Magnetic moments of NaLi2NiF6 (P21/c)

The starting structure is that of Na3NiF6 (P21/c), with the Na on one of its sites replaced by Li.

VASP relaxed the atoms and the lattice in PBE+U, with PBE PAW potentials (Li_sv, F, Na_pv, Ni_pv), a 520 eV cutoff, Gaussian smearing of 0.05 eV, U = 6.2 eV on Ni d and 5×4×3 k-points along the computed cell's own vectors. r2SCAN was run once at that geometry, with no U, from the same starting spins. The spins are collinear and spin–orbit coupling is left out, so no moment has an orbital part. An atom's moment is the part within a sphere round it, so the atoms' moments needn't add up to the cell's. In a test, such moments on V to Ni lay typically 0.2 to 0.4 μB from measured ordered moments. In a test, a search of spin orders like the one below ended with antiparallel spins for three in four known antiferromagnets, and with parallel ones for seven in eight ferromagnets.

Computing times, on virtual CPUs of a shared server
Method | k-points | Work | Runs | Total CPU time
PBE+U (VASP) | 5×4×3 | 1 cell of 20 atoms, relaxed | 10 | 5.4 h
r2SCAN (VASP) | 5×4×3 | 1 cell of 20 atoms, fixed geometry | 1 | 1.7 h
A total includes any relaxation, mostly from another method's geometry, and further runs for band edges, spin states, other properties or references, whose cells and meshes can differ.

The PBE+U formation energy is against the pure elements, each relaxed by the same method but with no U on Ni. It includes the fitted corrections of Wang et al. (2021) that the Materials Project uses: −0.462 eV for each F and −2.541 eV for each Ni. In a test on known compounds, such values lay typically 0.05 eV per atom from measured enthalpies, and over 0.18 in one case of ten. It doesn't show whether the crystal is stable against other compounds.

Property | Method and value
Net spin moment of the 20-atom cell | PBE+U gives 6.00 μB, r2SCAN gives 6.00 μB
Formation energy | PBE+U gives −2.662 eV/atom
Volume | PBE+U gives 11.18 Å³ per atom

In PBE+U the state given has parallel spins, and a gap at the computed k-points. Its spins started with sizes of 3 μB on Ni. The crystal was first relaxed from a start with parallel spins, and one other pattern of signs was then tried at that geometry. The first state is the one given. The other had antiparallel spins that cancel, and lay 2 meV per atom of Ni above it. So small a difference leaves the true order open. The same was done from low starting moments on Ni, which ended 1 meV per atom higher, with up to 1.0 μB on Ni. The relaxation kept the symmetry of the atoms and their starting spins. Any distortions of under 0.02 Å were then averaged out.

The crystal is monoclinic, P21/c (No. 14), with a = 5.370 Å, b = 5.307 Å, c = 9.409 Å, β = 123.5°. These and the sites are of the conventional cell, and the computed one has 20 atoms.

Element | Site | Position | Spin moment in PBE+U (μB) | Spin moment in r2SCAN (μB)
Li | 4e | 0.6927, 0.0133, 0.2260 | 0.00 | 0.00
F | 4e | 0.0109, 0.8034, 0.3978 | 0.13 | 0.15
F | 4e | 0.2670, 0.3608, 0.4500 | 0.11 | 0.13
F | 4e | 0.6521, 0.3698, 0.2831 | 0.08 | 0.08
Na | 2d | 1/2, 0, 1/2 | 0.00 | 0.00
Ni | 2a | 0, 0, 0 | 2.33 | 2.21